Relaxed structures: Ca3UO6

One point defect at a time was put into Ca3UO6: U vacancy (site 1 of 2); H interstitial. The perfect cell has 40 atoms. In each cell the atoms and the lattice relaxed.

Ca3UO6 (R-3), relaxed in PBEsol+U+D4:
{"group": "R-3", "cell": {"a": 9.536, "c": 11.316}, "sites": [["Ca", "18f", 0.0386, 0.2671, 0.2111], ["O", "18f", 0.0263, 0.182, 0.8855], ["O", "18f", 0.0295, 0.2005, 0.4051], ["U", "3a", 0, 0, 0], ["U", "3b", 0, 0, 0.5]]}

A neutral U vacancy (site 1 of 2) in Ca3UO6 (R-3), 40-atom cell, spin-polarized, relaxed in PBEsol:
{"group": "R-3", "cell": {"a": 9.841, "c": 20.291}, "sites": [["Ca", "18f", 0.0394, 0.2614, 0.9142], ["Ca", "18f", 0.0506, 0.2793, 0.4018], ["O", "18f", 0.0224, 0.1986, 0.0308], ["O", "18f", 0.0347, 0.1878, 0.5586], ["O", "18f", 0.037, 0.2006, 0.8038], ["O", "18f", 0.0382, 0.1983, 0.2976], ["U", "3b", 0, 0, 0.5], ["U", "6c", 0, 0, 0.2455]]}

A neutral U vacancy (site 1 of 2) in Ca3UO6 (R-3), 40-atom cell, spin-polarized, relaxed in PBEsol+U+D4:
{"group": "R-3", "cell": {"a": 9.806, "c": 20.241}, "sites": [["Ca", "18f", 0.0388, 0.2608, 0.9143], ["Ca", "18f", 0.0504, 0.2797, 0.4019], ["O", "18f", 0.022, 0.1981, 0.0309], ["O", "18f", 0.0347, 0.1884, 0.5589], ["O", "18f", 0.0368, 0.2012, 0.8042], ["O", "18f", 0.0379, 0.1986, 0.2979], ["U", "3b", 0, 0, 0.5], ["U", "6c", 0, 0, 0.2455]]}

A neutral H interstitial in Ca3UO6 (R-3), 40-atom cell, spin-polarized, relaxed in PBEsol:
41
Lattice="0.0141 -5.5636 -7.6605 4.8118 -2.7246 7.6104 -4.769 -2.6836 7.5984" pbc="T T T"
O -1.074 -6.897 -3.051
O 1.851 -5.756 -3.078
O -0.699 -3.883 -2.964
U 0.073 -5.538 -1.987
O 0.735 -7.178 -0.934
O 1.12 -4.131 -0.866
O -1.92 -5.428 -0.709
H -2.283 -6.292 -0.395
O 3.245 -7.995 1.237
O -3.695 -6.887 1.185
Ca 0.965 -7.658 1.306
Ca 1.501 -3.582 1.348
O 0.646 -1.449 1.266
Ca -2.376 -5.057 1.602
Ca -2.348 -8.521 2.315
Ca 3.922 -6.041 2.381
Ca -1.425 -1.809 2.376
O -0.922 -6.731 2.455
O 1.677 -5.686 2.457
O -0.545 -3.926 2.509
U 0.079 -5.466 3.772
Ca 1.445 -9.102 4.995
O -1.575 -5.238 5.038
O 0.687 -6.968 5.078
O 1.063 -4.201 5.107
Ca 2.474 -2.4 5.148
Ca -3.856 -4.888 5.196
O -0.554 -9.458 6.189
Ca -1.409 -7.341 6.16
Ca 2.384 -5.777 6.228
Ca -0.865 -3.271 6.154
O 3.84 -4.003 6.303
O -3.122 -2.843 6.268
U 0.077 -10.924 7.52
O -1.049 -6.827 8.378
O 1.844 -5.688 8.432
O -0.633 -3.747 8.374
U 0.032 -5.406 9.455
O -1.734 -5.153 10.529
O 1.145 -3.976 10.501
O 0.694 -7.061 10.596

A neutral H interstitial in Ca3UO6 (R-3), 40-atom cell, spin-polarized, relaxed in PBEsol+U+D4:
41
Lattice="0.0106 -5.5513 -7.6314 4.8009 -2.7174 7.5827 -4.7563 -2.6794 7.5686" pbc="T T T"
O 1.894 -5.739 -3.076
O -1.111 -6.927 -3.048
O -0.733 -3.821 -2.956
U 0.078 -5.522 -1.986
O 0.758 -7.206 -0.923
O 1.144 -4.069 -0.853
O -1.946 -5.423 -0.701
H -2.279 -6.298 -0.392
O -3.697 -6.873 1.209
O 3.234 -7.979 1.257
Ca 0.961 -7.645 1.276
Ca 1.497 -3.57 1.321
O 0.643 -1.441 1.281
Ca -2.377 -5.048 1.581
Ca -2.338 -8.504 2.32
O -0.92 -6.716 2.422
Ca 3.908 -6.025 2.404
O 1.67 -5.673 2.427
Ca -1.424 -1.813 2.39
O -0.546 -3.922 2.476
U 0.079 -5.457 3.74
Ca 1.454 -9.087 4.983
O 0.681 -6.958 5.041
O -1.568 -5.218 4.993
O 1.07 -4.198 5.062
Ca 2.46 -2.38 5.145
Ca -3.854 -4.889 5.194
Ca -1.42 -7.322 6.125
Ca -0.854 -3.247 6.11
O -0.546 -9.433 6.192
Ca 2.389 -5.77 6.185
O 3.822 -3.982 6.303
O -3.116 -2.842 6.273
U 0.072 -10.897 7.514
O -1.029 -6.818 8.344
O -0.642 -3.754 8.332
O 1.835 -5.669 8.39
U 0.032 -5.396 9.417
O -1.725 -5.155 10.493
O 1.124 -3.966 10.464
O 0.704 -7.032 10.563
